Relaxed structures from a DFT study of O on Se's site in InSe (R3m)

They can include metastable forms and reference structures, such as a clean host or a free molecule. Learned potentials proposed many of the starting structures, and made any amorphous part.

A periodic cell (In24OSe23), relaxed in r2SCAN+rVV10:
48
Lattice="-8.0384 2.3205 -8.4174 -2.0096 -8.1217 -8.4174 -10.048 1.1602 8.4174" pbc="T T T"
In -10.044 -5.796 -14.132
Se -10.047 -3.48 -12.851
Se -6.152 -5.811 -9.724
Se -12.024 -2.394 -9.719
Se -8.1 -2.418 -9.719
O -10.056 -5.794 -8.961
In -16.011 -4.659 -8.5
In -4.094 -4.646 -8.485
In -10.053 -1.152 -8.469
In -6.066 -1.212 -8.476
In -8.234 -4.752 -8.429
In -11.875 -4.741 -8.43
In -16.047 -4.651 -5.709
In -4.041 -4.642 -5.69
In -14.059 -1.156 -5.711
In -10.039 -1.15 -5.68
In -6.04 -1.171 -5.686
In -8.07 -4.663 -5.636
In -12.023 -4.649 -5.632
Se -14.06 -5.806 -4.393
Se -6.027 -5.804 -4.388
Se -16.065 -2.327 -4.437
Se -12.055 -2.3 -4.405
Se -8.041 -2.319 -4.395
Se -4.024 -2.325 -4.406
Se -14.052 1.156 -4.417
Se -10.021 1.171 -4.405
Se -6.016 1.17 -4.445
Se -10.047 -5.796 -4.293
Se -12.084 -4.61 -1.327
Se -8.041 -4.645 -1.341
Se -14.08 -1.164 -1.338
Se -2.004 -1.158 -1.343
Se -9.988 -1.078 -1.295
Se -6.081 -1.089 -1.297
Se -16.05 2.287 -1.318
Se -11.937 2.313 -1.317
In -12.039 -6.954 -0.081
In -10.043 -3.451 -0.07
In -6.024 -3.477 -0.086
In -12.066 -0.009 -0.051
In -4.015 -0.012 -0.047
In -8.04 0.223 -0.019
In -10.044 -3.479 2.719
In -12.06 -0.004 2.741
In -3.999 0.005 2.74
In -8.032 0.048 2.776
Se -10.039 -1.169 4.008

A periodic cell (In24OSe23, charge +2), relaxed in r2SCAN+rVV10:
48
Lattice="-8.0384 2.3205 -8.4174 -2.0096 -8.1217 -8.4174 -10.048 1.1602 8.4174" pbc="T T T"
In -10.027 -5.785 -14.158
Se -10.034 -3.517 -12.805
Se -6.048 -5.736 -9.769
Se -12.063 -2.296 -9.772
Se -8.024 -2.301 -9.769
O -11.46 -6.144 -9.138
In -10.047 -1.136 -8.497
In -16.156 -4.548 -8.297
In -7.712 -4.408 -8.277
In -12.126 -4.292 -8.096
In -3.977 -4.645 -5.679
In -18.071 -1.219 -5.654
In -10.036 -1.168 -5.713
In -6.004 -1.158 -5.66
In -14.052 -1.099 -5.736
In -16.017 -4.66 -5.502
In -8.017 -4.633 -5.488
In -12.062 -4.556 -5.338
Se -14.069 1.225 -4.473
Se -10.007 1.159 -4.486
Se -5.966 -5.836 -4.396
Se -16.004 -2.29 -4.398
Se -8.031 -2.271 -4.374
Se -4.013 -2.34 -4.385
Se -6.043 1.171 -4.405
Se -14.053 -5.886 -4.298
Se -10.019 -5.808 -4.304
Se -12.067 -2.163 -4.328
Se -12.051 -4.662 -1.366
Se -2.04 -1.155 -1.364
Se -14.066 -1.135 -1.353
Se -11.209 2.05 -1.376
Se -7.971 -4.716 -1.343
Se -10.087 -1.346 -1.348
Se -6.178 -0.976 -1.332
Se -15.962 2.335 -1.325
In -14.016 -3.465 -0.068
In -6.045 -3.346 -0.12
In -4.062 0.039 -0.099
In -8.347 0.094 -0.076
In -10.028 -3.614 -0.023
In -12.042 -0.137 -0.021
In -16.036 0.035 -0.038
In -3.988 0.003 2.677
In -8.055 0.064 2.718
In -12.039 -0.057 2.767
Se -9.997 -1.196 3.993
In -10.058 1.141 8.311

A periodic cell (In24OSe23, charge -2), relaxed in r2SCAN+rVV10:
48
Lattice="-8.0384 2.3205 -8.4174 -2.0096 -8.1217 -8.4174 -10.048 1.1602 8.4174" pbc="T T T"
In -10.047 -5.797 -14.085
Se -10.048 -3.495 -12.79
Se -6.067 -5.788 -9.733
Se -12.03 -2.332 -9.744
Se -8.068 -2.339 -9.74
O -10.075 -5.81 -9.239
In -8.306 -4.779 -8.583
In -11.812 -4.742 -8.58
In -10.051 -1.157 -8.47
In -6.078 -1.177 -8.45
In -16.013 -4.651 -8.435
In -4.06 -4.661 -8.445
In -8.013 -4.644 -5.752
In -12.073 -4.661 -5.749
In -14.06 -1.156 -5.692
In -10.057 -1.156 -5.673
In -6.07 -1.172 -5.652
In -16.056 -4.672 -5.646
In -4.05 -4.67 -5.646
Se -14.066 -5.827 -4.353
Se -10.039 -5.798 -4.428
Se -6.028 -5.843 -4.358
Se -16.061 -2.334 -4.398
Se -12.057 -2.322 -4.412
Se -8.076 -2.315 -4.384
Se -4.056 -2.34 -4.381
Se -14.061 1.152 -4.405
Se -10.03 1.165 -4.388
Se -6.041 1.166 -4.382
Se -12.036 -4.62 -1.285
Se -8.023 -4.636 -1.266
Se -14.076 -1.16 -1.266
Se -10.02 -1.123 -1.283
Se -6.031 -1.118 -1.323
Se -1.998 -1.136 -1.303
Se -16.051 2.336 -1.286
Se -12.015 2.302 -1.295
In -8.002 0.277 -0.158
In -5.975 -3.445 -0.063
In -12.042 -6.949 -0.036
In -10.025 -3.438 -0.013
In -12.038 -0.001 -0.01
In -4.033 0.021 -0.047
In -8.056 -0.006 2.673
In -10.049 -3.478 2.776
In -12.067 -0.024 2.789
In -4.016 -0.009 2.753
Se -10.05 -1.179 4.064

A periodic cell (In24OSe23, charge -1, atomic moments summing to 0.6 μB), relaxed in r2SCAN+rVV10:
48
Lattice="-8.0384 2.3205 -8.4174 -2.0096 -8.1217 -8.4174 -10.048 1.1602 8.4174" pbc="T T T"
In -10.042 -5.797 -14.123
Se -10.047 -3.496 -12.822
Se -6.118 -5.797 -9.724
Se -12.023 -2.368 -9.721
Se -8.087 -2.383 -9.72
O -10.055 -5.79 -9.054
In -8.258 -4.757 -8.477
In -16.016 -4.657 -8.476
In -11.847 -4.736 -8.479
In -4.08 -4.658 -8.465
In -10.052 -1.158 -8.457
In -6.07 -1.2 -8.463
In -16.055 -4.662 -5.683
In -12.062 -4.651 -5.667
In -8.048 -4.654 -5.665
In -4.04 -4.657 -5.666
In -14.056 -1.153 -5.693
In -10.05 -1.151 -5.662
In -6.053 -1.17 -5.667
Se -14.077 -5.822 -4.363
Se -6.023 -5.823 -4.371
Se -16.067 -2.331 -4.425
Se -12.054 -2.306 -4.391
Se -8.055 -2.313 -4.38
Se -4.045 -2.336 -4.386
Se -14.054 1.152 -4.39
Se -10.016 1.177 -4.395
Se -6.032 1.169 -4.417
Se -10.054 -5.801 -4.348
Se -12.063 -4.609 -1.314
Se -8.028 -4.636 -1.297
Se -14.072 -1.165 -1.295
Se -2.011 -1.154 -1.319
Se -10 -1.091 -1.284
Se -6.059 -1.095 -1.299
Se -16.055 2.304 -1.305
Se -11.968 2.311 -1.294
In -12.045 -6.948 -0.076
In -5.993 -3.455 -0.072
In -8.02 0.255 -0.068
In -10.035 -3.437 -0.048
In -12.049 -0.004 -0.021
In -4.026 0.009 -0.04
In -10.051 -3.478 2.746
In -8.043 0.013 2.744
In -12.066 -0.019 2.778
In -4.012 -0.007 2.757
Se -10.048 -1.18 4.047

A periodic cell (In24OSe23), relaxed in r2SCAN+rVV10:
48
Lattice="-8.0384 2.3205 -8.4174 -2.0096 -8.1217 -8.4174 -10.048 1.1602 8.4174" pbc="T T T"
In -10.05 -5.795 -16.816
In -10.025 -5.778 -14.031
Se -10.061 -3.433 -12.785
Se -10.064 -5.796 -9.835
Se -6.027 -5.8 -9.725
Se -12.077 -2.314 -9.713
Se -8.038 -2.31 -9.718
In -12.029 -4.654 -8.475
In -8.084 -4.663 -8.498
In -10.058 -1.152 -8.455
In -16.06 -4.631 -8.393
In -4.04 -4.637 -8.417
In -14.063 -1.154 -8.403
In -6.042 -1.152 -8.423
In -8.233 -4.764 -5.699
In -11.865 -4.732 -5.682
In -10.048 -1.153 -5.666
In -16.013 -4.642 -5.603
In -4.089 -4.64 -5.624
In -14.06 -1.151 -5.609
In -6.069 -1.199 -5.629
O -10.053 -5.8 -5.134
Se -13.936 -5.782 -4.37
Se -6.144 -5.809 -4.392
Se -12.011 -2.383 -4.396
Se -8.1 -2.427 -4.409
Se -4.03 -2.318 -4.352
Se -5.997 1.142 -4.364
Se -14.11 1.24 -4.41
Se -10.041 1.163 -4.369
Se -16.076 -2.307 -4.339
Se -14.077 -1.154 -1.275
Se -10.061 -1.158 -1.284
Se -6.037 -1.167 -1.289
Se -1.992 -1.145 -1.298
Se -16.069 2.344 -1.252
Se -12.067 2.319 -1.279
Se -12.056 -4.632 -1.248
Se -8.046 -4.633 -1.247
In -8.047 0.051 -0.065
In -10.05 -3.46 0.022
In -12.067 0.002 0.004
In -4.018 -0.002 -0.035
In -8.04 0.223 2.732
In -10.03 -3.41 2.808
In -12.061 0.011 2.795
In -4.011 -0.002 2.752
Se -9.981 -1.052 4.047

A periodic cell (In24OSe23, charge +2), relaxed in r2SCAN+rVV10:
48
Lattice="-8.0384 2.3205 -8.4174 -2.0096 -8.1217 -8.4174 -10.048 1.1602 8.4174" pbc="T T T"
In -10.07 -5.816 -14.021
Se -10.048 -3.518 -12.726
Se -10.042 -5.827 -9.781
Se -12.074 -2.197 -9.782
Se -5.96 -5.815 -9.705
Se -8.023 -2.279 -9.709
In -12.072 -4.572 -8.718
In -16.038 -4.657 -8.603
In -8.036 -4.648 -8.614
In -2.024 -8.107 -8.389
In -10.051 -1.126 -8.449
In -12.094 -4.319 -5.956
In -16.208 -4.522 -5.808
In -7.736 -4.447 -5.822
In -10.031 -1.106 -5.659
In -5.969 -1.108 -5.655
In -3.965 -4.601 -5.586
In -18.047 -1.307 -5.609
In -14.055 -1.055 -5.57
O -11.374 -6.175 -4.966
Se -8.017 -2.296 -4.386
Se -5.938 1.19 -4.355
Se -13.124 -6.129 -4.255
Se -6.045 -5.754 -4.334
Se -15.969 -2.408 -4.307
Se -12.003 -2.287 -4.328
Se -4.011 -2.271 -4.304
Se -10.066 1.166 -4.322
Se -14.183 1.312 -4.35
Se -12.052 2.238 -1.366
Se -8.002 -4.607 -1.289
Se -14.063 -1.165 -1.296
Se -2.018 -1.118 -1.267
Se -16.115 2.352 -1.306
Se -12.033 -4.626 -1.225
Se -10.02 -1.199 -1.245
Se -6.064 -1.103 -1.207
In -14.043 -3.454 0.029
In -10.015 -3.516 0.031
In -6.022 -3.434 0.037
In -12.046 -0.06 -0.009
In -16.045 0.031 -0.03
In -8.076 0.044 0.035
In -4.017 0.015 0.038
In -12.019 -0.138 2.782
In -4.051 0.026 2.817
In -8.318 0.06 2.83
Se -10.072 -1.365 4.119

A periodic cell (In24OSe23, charge -2), relaxed in r2SCAN+rVV10:
48
Lattice="-8.0384 2.3205 -8.4174 -2.0096 -8.1217 -8.4174 -10.048 1.1602 8.4174" pbc="T T T"
In -10.063 -5.812 -14.03
Se -10.015 -3.484 -12.781
Se -10.076 -5.799 -9.67
Se -6.048 -5.824 -9.713
Se -12.068 -2.317 -9.725
Se -8.064 -2.323 -9.713
In -2.016 -8.116 -8.411
In -16.048 -4.654 -8.442
In -8.054 -4.65 -8.366
In -4.043 -4.669 -8.434
In -10.072 -1.178 -8.435
In -6.067 -1.155 -8.442
In -12.102 -4.637 -8.35
In -14.008 -1.144 -5.655
In -16.052 -4.674 -5.646
In -4.039 -4.683 -5.63
In -10.079 -1.194 -5.639
In -6.071 -1.175 -5.64
In -11.834 -4.782 -5.513
In -8.268 -4.792 -5.543
O -10.043 -5.784 -4.889
Se -14.056 -5.842 -4.38
Se -6.064 -5.83 -4.38
Se -12.046 -2.374 -4.366
Se -8.074 -2.369 -4.391
Se -16.052 -2.326 -4.424
Se -4.039 -2.34 -4.397
Se -10.083 1.139 -4.377
Se -14.132 1.187 -4.389
Se -6.035 1.156 -4.359
Se -8.068 -4.664 -1.324
Se -12.048 -4.645 -1.288
Se -14.101 -1.175 -1.282
Se -10.068 -1.159 -1.34
Se -6.047 -1.162 -1.303
Se -2.013 -1.164 -1.267
Se -16.084 2.344 -1.287
Se -12.066 2.297 -1.327
In -10.037 -3.451 -0.033
In -6.048 -3.49 -0.036
In -12.065 -0.012 -0.046
In -4.049 -0.015 -0.019
In -8.073 -0.013 0.053
In -10.033 -3.447 2.764
In -12.06 -0.021 2.757
In -4.07 -0.022 2.778
In -8.051 0.284 2.886
Se -10.038 -1.136 4.04

A periodic cell (In24OSe23, charge -1, atomic moments summing to 0.6 μB), relaxed in r2SCAN+rVV10:
48
Lattice="-8.0384 2.3205 -8.4174 -2.0096 -8.1217 -8.4174 -10.048 1.1602 8.4174" pbc="T T T"
In -10.047 -5.804 -14.031
Se -10.051 -3.464 -12.788
Se -10.075 -5.798 -9.759
Se -6.054 -5.822 -9.709
Se -12.076 -2.325 -9.701
Se -8.062 -2.328 -9.704
In -16.062 -4.654 -8.419
In -12.057 -4.653 -8.398
In -8.084 -4.666 -8.422
In -4.055 -4.653 -8.427
In -10.068 -1.167 -8.428
In -6.058 -1.163 -8.433
In -8.05 2.315 -8.407
In -11.855 -4.753 -5.58
In -8.257 -4.783 -5.609
In -16.033 -4.676 -5.624
In -4.082 -4.665 -5.628
In -14.044 -1.159 -5.62
In -10.069 -1.182 -5.635
In -6.072 -1.196 -5.632
O -10.055 -5.8 -4.995
Se -13.996 -5.829 -4.37
Se -6.117 -5.822 -4.368
Se -12.037 -2.379 -4.355
Se -8.087 -2.407 -4.387
Se -16.074 -2.335 -4.376
Se -4.039 -2.336 -4.368
Se -10.058 1.145 -4.359
Se -6.02 1.139 -4.358
Se -14.122 1.203 -4.382
Se -8.054 -4.656 -1.284
Se -12.07 -4.646 -1.269
Se -14.094 -1.168 -1.29
Se -10.058 -1.164 -1.302
Se -6.048 -1.169 -1.281
Se -2.013 -1.165 -1.282
Se -16.081 2.331 -1.274
Se -12.059 2.31 -1.295
In -10.052 -3.473 -0.011
In -6.042 -3.488 -0.002
In -12.072 -0.011 -0.027
In -8.06 0.027 -0.001
In -4.034 -0.018 -0.011
In -10.036 -3.444 2.783
In -12.066 -0.023 2.771
In -4.041 -0.017 2.783
In -8.044 0.241 2.817
Se -10.012 -1.107 4.043

A periodic cell (In64OSe63), relaxed in r2SCAN+rVV10:
128
Lattice="-16.0767 0 0 -8.0384 -13.9229 0 -8.0384 -4.641 16.8348" pbc="T T T"
In -24.113 -13.92 2.774
In -20.092 -13.917 2.772
In -16.075 -13.914 2.763
In -12.06 -13.919 2.772
In -22.102 -10.439 2.772
In -18.084 -10.44 2.778
In -14.063 -10.439 2.783
In -10.049 -10.438 2.772
In -20.091 -6.961 2.766
In -16.074 -6.958 2.783
In -12.059 -6.959 2.767
In -8.039 -6.959 2.767
In -18.086 -3.482 2.773
In -14.066 -3.48 2.772
In -10.049 -3.477 2.768
In -6.025 -3.475 2.766
Se -20.095 -11.6 4.048
Se -16.075 -11.602 4.049
Se -12.053 -11.602 4.05
Se -8.037 -11.596 4.041
Se -18.087 -8.12 4.048
Se -10.05 -8.117 4.041
Se -6.027 -8.117 4.04
Se -16.076 -4.636 4.049
Se -12.056 -4.641 4.043
Se -8.036 -4.637 4.033
Se -4.021 -4.642 4.042
Se -14.061 -1.16 4.04
Se -10.042 -1.156 4.04
Se -6.034 -1.156 4.04
Se -2.012 -1.16 4.039
Se -14.062 -8.117 4.051
Se -24.116 -13.924 7.013
Se -20.094 -13.919 7.117
Se -12.056 -13.918 7.118
Se -22.1 -10.443 7.117
Se -14.068 -10.446 7.149
Se -10.05 -10.438 7.119
Se -20.089 -6.963 7.149
Se -16.08 -6.96 7.148
Se -12.063 -6.965 7.148
Se -8.037 -6.957 7.11
Se -18.083 -3.481 7.117
Se -14.064 -3.485 7.12
Se -10.043 -3.481 7.11
Se -6.026 -3.479 7.117
Se -16.076 -13.915 7.15
Se -18.087 -10.444 7.15
In -24.112 -16.203 8.355
In -26.087 -12.779 8.355
In -22.143 -12.784 8.354
In -18.099 -12.768 8.414
In -14.053 -12.768 8.416
In -20.106 -9.289 8.412
In -16.077 -9.281 8.416
In -12.05 -9.29 8.412
In -8.034 -9.277 8.379
In -18.085 -5.785 8.415
In -14.07 -5.792 8.412
In -10.041 -5.797 8.389
In -6.034 -5.797 8.391
In -12.051 -2.32 8.38
In -8.038 -2.326 8.393
In -4.016 -2.318 8.385
In -22.308 -12.881 11.149
In -16.078 -16.25 11.179
In -28.134 -16.243 11.172
In -20.091 -16.245 11.165
In -24.113 -16.011 11.15
In -25.923 -12.876 11.15
In -18.14 -12.77 11.203
In -14.016 -12.769 11.206
In -24.112 -9.278 11.165
In -20.128 -9.325 11.202
In -16.078 -9.283 11.204
In -12.025 -9.326 11.201
In -22.109 -5.8 11.178
In -18.067 -5.753 11.205
In -14.089 -5.752 11.201
In -10.045 -5.801 11.175
O -24.115 -13.924 11.691
Se -26.068 -17.304 12.429
Se -22.156 -17.305 12.427
Se -28.02 -13.924 12.429
Se -20.209 -13.928 12.427
Se -16.08 -13.923 12.435
Se -26.062 -10.535 12.427
Se -22.165 -10.539 12.426
Se -20.095 -6.966 12.436
Se -12.062 -6.965 12.431
Se -18.097 -10.448 12.47
Se -14.059 -10.446 12.47
Se -16.076 -6.952 12.47
Se -8.04 -6.967 12.451
Se -10.054 -3.482 12.453
Se -6.024 -3.48 12.454
Se -28.127 -16.238 15.55
Se -24.107 -16.222 15.542
Se -20.094 -16.237 15.548
Se -16.072 -16.242 15.548
Se -26.107 -12.763 15.541
Se -22.115 -12.767 15.546
Se -18.086 -12.763 15.543
Se -14.061 -12.763 15.543
Se -24.109 -9.281 15.547
Se -20.096 -9.278 15.543
Se -16.075 -9.279 15.544
Se -12.047 -9.277 15.543
Se -22.103 -5.797 15.548
Se -18.085 -5.792 15.543
Se -14.059 -5.793 15.541
Se -10.043 -5.798 15.549
In -24.109 -18.551 16.806
In -20.09 -18.556 16.819
In -26.119 -15.077 16.823
In -22.099 -15.079 16.83
In -18.083 -15.082 16.818
In -14.062 -15.082 16.819
In -24.111 -11.597 16.829
In -20.098 -11.602 16.81
In -16.074 -11.601 16.812
In -12.047 -11.601 16.808
In -26.116 -8.118 16.82
In -22.104 -8.118 16.818
In -18.085 -8.115 16.813
In -14.062 -8.116 16.81
In -20.094 -4.635 16.82
In -8.034 -4.638 16.821

A periodic cell (In24OSe23), relaxed in HSE06:
48
Lattice="-8.0384 2.3205 -8.4174 -2.0096 -8.1217 -8.4174 -10.048 1.1602 8.4174" pbc="T T T"
In -10.05 -5.794 -16.818
In -10.026 -5.781 -14.035
Se -10.063 -3.435 -12.814
Se -10.059 -5.801 -9.808
Se -6.031 -5.801 -9.702
Se -12.078 -2.313 -9.684
Se -8.04 -2.314 -9.692
In -12.023 -4.655 -8.468
In -8.082 -4.665 -8.487
In -16.063 -4.637 -8.39
In -4.042 -4.639 -8.418
In -14.075 -1.155 -8.404
In -10.056 -1.153 -8.448
In -6.041 -1.155 -8.422
In -8.241 -4.758 -5.698
In -11.859 -4.737 -5.679
In -10.052 -1.152 -5.666
In -16.012 -4.64 -5.606
In -4.09 -4.637 -5.63
In -14.057 -1.152 -5.613
In -6.065 -1.199 -5.634
O -10.05 -5.792 -5.157
Se -13.938 -5.789 -4.397
Se -6.148 -5.806 -4.42
Se -12.012 -2.387 -4.418
Se -8.099 -2.42 -4.432
Se -16.071 -2.306 -4.364
Se -4.029 -2.317 -4.376
Se -5.997 1.141 -4.391
Se -14.111 1.238 -4.43
Se -10.042 1.162 -4.392
Se -14.074 -1.155 -1.254
Se -10.059 -1.157 -1.26
Se -6.04 -1.165 -1.262
Se -1.997 -1.146 -1.271
Se -12.063 2.324 -1.254
Se -12.053 -4.63 -1.231
Se -8.056 -4.641 -1.231
Se -16.068 2.343 -1.236
In -8.048 0.048 -0.053
In -10.051 -3.458 0.025
In -12.065 0.004 0.004
In -4.02 0.001 -0.029
In -8.034 0.239 2.736
In -10.029 -3.412 2.808
In -12.06 0.007 2.788
In -4.013 -0.002 2.754
Se -9.977 -1.048 4.017

A periodic cell (In24OSe23, charge +2), relaxed in HSE06:
48
Lattice="-8.0384 2.3205 -8.4174 -2.0096 -8.1217 -8.4174 -10.048 1.1602 8.4174" pbc="T T T"
In -10.056 -5.786 -16.809
In -10.069 -5.808 -14.025
Se -10.043 -3.509 -12.743
Se -10.054 -5.824 -9.774
Se -12.074 -2.195 -9.777
Se -5.968 -5.814 -9.669
Se -8.032 -2.275 -9.695
In -12.073 -4.564 -8.716
In -16.031 -4.657 -8.61
In -8.051 -4.645 -8.612
In -10.057 -1.128 -8.444
In -12.087 -4.331 -5.953
In -16.248 -4.499 -5.822
In -7.691 -4.427 -5.831
In -10.033 -1.106 -5.656
In -5.968 -1.112 -5.654
In -3.97 -4.607 -5.588
In -18.046 -1.292 -5.61
In -14.064 -1.054 -5.575
O -11.368 -6.185 -4.982
Se -8.015 -2.294 -4.397
Se -5.945 1.189 -4.369
Se -14.189 1.314 -4.372
Se -13.106 -6.145 -4.267
Se -6.039 -5.754 -4.334
Se -15.977 -2.402 -4.318
Se -12.012 -2.286 -4.35
Se -4.007 -2.278 -4.323
Se -10.067 1.173 -4.345
Se -12.045 2.242 -1.357
Se -7.996 -4.605 -1.275
Se -14.057 -1.161 -1.28
Se -2.012 -1.122 -1.252
Se -16.107 2.339 -1.284
Se -12.044 -4.627 -1.216
Se -10.017 -1.2 -1.22
Se -6.062 -1.112 -1.193
In -10.02 -3.526 0.029
In -14.042 -3.449 0.034
In -6.016 -3.441 0.037
In -12.044 -0.05 -0.007
In -16.046 0.019 -0.025
In -8.069 0.048 0.033
In -4.016 0.004 0.04
In -12.011 -0.149 2.781
In -8.328 0.048 2.823
In -4.055 0.034 2.817
Se -10.074 -1.363 4.126

A periodic cell (In24OSe23, charge -2), relaxed in HSE06:
48
Lattice="-8.0384 2.3205 -8.4174 -2.0096 -8.1217 -8.4174 -10.048 1.1602 8.4174" pbc="T T T"
In -10.064 -5.81 -14.038
Se -10.015 -3.485 -12.805
Se -10.076 -5.8 -9.654
Se -6.051 -5.83 -9.691
Se -12.063 -2.325 -9.71
Se -8.07 -2.325 -9.692
In -2.015 -8.119 -8.413
In -16.053 -4.656 -8.444
In -8.059 -4.654 -8.357
In -4.048 -4.67 -8.433
In -10.077 -1.175 -8.434
In -6.07 -1.161 -8.441
In -12.103 -4.643 -8.339
In -16.048 -4.671 -5.653
In -14.016 -1.149 -5.657
In -4.04 -4.684 -5.636
In -10.077 -1.196 -5.643
In -6.069 -1.172 -5.646
In -11.822 -4.783 -5.504
In -8.267 -4.792 -5.539
O -10.034 -5.781 -4.904
Se -14.06 -5.839 -4.396
Se -6.057 -5.823 -4.391
Se -12.049 -2.367 -4.385
Se -8.066 -2.363 -4.411
Se -16.06 -2.33 -4.438
Se -4.035 -2.339 -4.425
Se -10.081 1.14 -4.402
Se -14.123 1.181 -4.41
Se -6.035 1.161 -4.384
Se -8.058 -4.657 -1.298
Se -12.058 -4.647 -1.27
Se -14.106 -1.179 -1.267
Se -10.072 -1.16 -1.318
Se -6.049 -1.16 -1.287
Se -2.011 -1.162 -1.253
Se -16.087 2.334 -1.271
Se -12.071 2.293 -1.309
In -10.042 -3.454 -0.032
In -6.035 -3.485 -0.033
In -12.07 -0.014 -0.043
In -4.049 -0.022 -0.016
In -8.073 -0.013 0.065
In -10.032 -3.443 2.759
In -12.056 -0.014 2.752
In -4.071 -0.013 2.775
In -8.044 0.292 2.895
Se -10.043 -1.136 4.022

A periodic cell (In24OSe23, charge -1, net moment 1 μB), relaxed in HSE06:
48
Lattice="-8.0384 2.3205 -8.4174 -2.0096 -8.1217 -8.4174 -10.048 1.1602 8.4174" pbc="T T T"
In -10.048 -5.805 -14.036
Se -10.052 -3.47 -12.811
Se -10.072 -5.804 -9.722
Se -6.05 -5.823 -9.691
Se -12.077 -2.326 -9.681
Se -8.062 -2.327 -9.682
In -16.063 -4.658 -8.414
In -12.065 -4.656 -8.39
In -8.076 -4.667 -8.411
In -4.054 -4.66 -8.425
In -14.083 -1.17 -8.413
In -10.071 -1.172 -8.425
In -6.059 -1.164 -8.429
In -8.05 2.317 -8.405
In -11.841 -4.758 -5.581
In -8.262 -4.78 -5.611
In -16.036 -4.667 -5.628
In -4.075 -4.664 -5.633
In -14.044 -1.159 -5.621
In -10.071 -1.18 -5.639
In -6.07 -1.195 -5.638
O -10.047 -5.796 -5.019
Se -14.001 -5.822 -4.401
Se -6.109 -5.819 -4.401
Se -12.038 -2.38 -4.387
Se -8.084 -2.398 -4.414
Se -16.075 -2.331 -4.396
Se -4.035 -2.333 -4.397
Se -10.061 1.148 -4.388
Se -6.022 1.14 -4.387
Se -14.121 1.199 -4.406
Se -8.063 -4.659 -1.257
Se -14.095 -1.174 -1.261
Se -10.066 -1.165 -1.285
Se -6.048 -1.17 -1.256
Se -2.014 -1.165 -1.252
Se -16.084 2.333 -1.252
Se -12.067 2.301 -1.275
Se -12.062 -4.646 -1.246
In -10.053 -3.464 -0.002
In -12.072 -0.015 -0.021
In -8.066 0.015 0.015
In -4.038 -0.014 -0.008
In -10.038 -3.445 2.783
In -12.062 -0.016 2.768
In -4.048 -0.018 2.779
In -8.036 0.254 2.822
Se -10.012 -1.108 4.013

A periodic cell (In24OSe23), relaxed in DD-RSH-CAM:
48
Lattice="-8.0384 2.3205 -8.4174 -2.0096 -8.1217 -8.4174 -10.048 1.1602 8.4174" pbc="T T T"
In -10.024 -5.781 -14.03
Se -10.064 -3.434 -12.806
Se -10.059 -5.792 -9.82
Se -6.035 -5.804 -9.705
Se -12.073 -2.319 -9.694
Se -8.048 -2.314 -9.703
In -12.019 -4.655 -8.468
In -8.084 -4.663 -8.488
In -10.059 -1.15 -8.453
In -2.013 -8.117 -8.415
In -16.061 -4.636 -8.401
In -4.044 -4.633 -8.434
In -8.261 -4.769 -5.678
In -11.834 -4.748 -5.659
In -10.051 -1.149 -5.652
In -16.008 -4.645 -5.599
In -4.095 -4.641 -5.626
In -14.067 -1.153 -5.605
In -6.064 -1.199 -5.629
O -10.048 -5.791 -5.176
Se -13.931 -5.791 -4.391
Se -6.155 -5.802 -4.404
Se -12.015 -2.387 -4.411
Se -8.097 -2.425 -4.424
Se -16.076 -2.315 -4.35
Se -4.029 -2.322 -4.372
Se -5.998 1.141 -4.383
Se -14.112 1.241 -4.417
Se -10.041 1.168 -4.381
Se -14.071 -1.15 -1.275
Se -10.048 -1.153 -1.264
Se -6.045 -1.167 -1.266
Se -2 -1.148 -1.286
Se -12.058 2.325 -1.262
Se -12.057 -4.631 -1.243
Se -8.056 -4.637 -1.244
Se -16.065 2.34 -1.247
In -8.044 0.061 -0.052
In -10.053 -3.459 0.015
In -6.033 -3.481 0.002
In -16.089 -0.001 -0.019
In -12.062 0.003 -0.009
In -4.02 -0.005 -0.034
In -10.026 -3.411 2.817
In -12.06 0.005 2.794
In -4.015 0.002 2.768
In -8.034 0.263 2.758
Se -9.978 -1.045 4.029

A periodic cell (In24OSe23, charge +2), relaxed in DD-RSH-CAM:
48
Lattice="-8.0384 2.3205 -8.4174 -2.0096 -8.1217 -8.4174 -10.048 1.1602 8.4174" pbc="T T T"
In -10.072 -5.807 -14.018
Se -10.041 -3.51 -12.73
Se -10.045 -5.828 -9.78
Se -12.075 -2.194 -9.777
Se -5.966 -5.813 -9.689
Se -8.032 -2.277 -9.705
In -12.064 -4.566 -8.722
In -16.035 -4.653 -8.625
In -8.043 -4.646 -8.621
In -2.015 -8.104 -8.403
In -10.053 -1.128 -8.447
In -12.084 -4.349 -5.944
In -16.259 -4.493 -5.82
In -7.696 -4.425 -5.823
In -3.965 -4.604 -5.577
In -18.045 -1.288 -5.601
In -14.064 -1.062 -5.567
In -10.038 -1.113 -5.642
In -5.97 -1.112 -5.642
O -11.376 -6.189 -4.98
Se -8.017 -2.294 -4.381
Se -5.948 1.192 -4.361
Se -14.198 1.312 -4.369
Se -13.078 -6.157 -4.258
Se -6.038 -5.753 -4.33
Se -15.979 -2.403 -4.306
Se -12.016 -2.297 -4.339
Se -4.007 -2.274 -4.308
Se -10.069 1.17 -4.336
Se -12.043 2.244 -1.359
Se -8.004 -4.604 -1.293
Se -14.056 -1.163 -1.283
Se -2.014 -1.121 -1.256
Se -16.107 2.336 -1.297
Se -12.044 -4.627 -1.232
Se -10.014 -1.197 -1.241
Se -6.062 -1.108 -1.198
In -14.043 -3.454 0.025
In -10.022 -3.518 0.017
In -6.026 -3.441 0.027
In -12.038 -0.051 -0.015
In -16.049 0.017 -0.032
In -8.073 0.046 0.03
In -4.015 0.01 0.034
In -12.011 -0.146 2.79
In -4.058 0.031 2.825
In -8.329 0.069 2.837
Se -10.071 -1.357 4.132
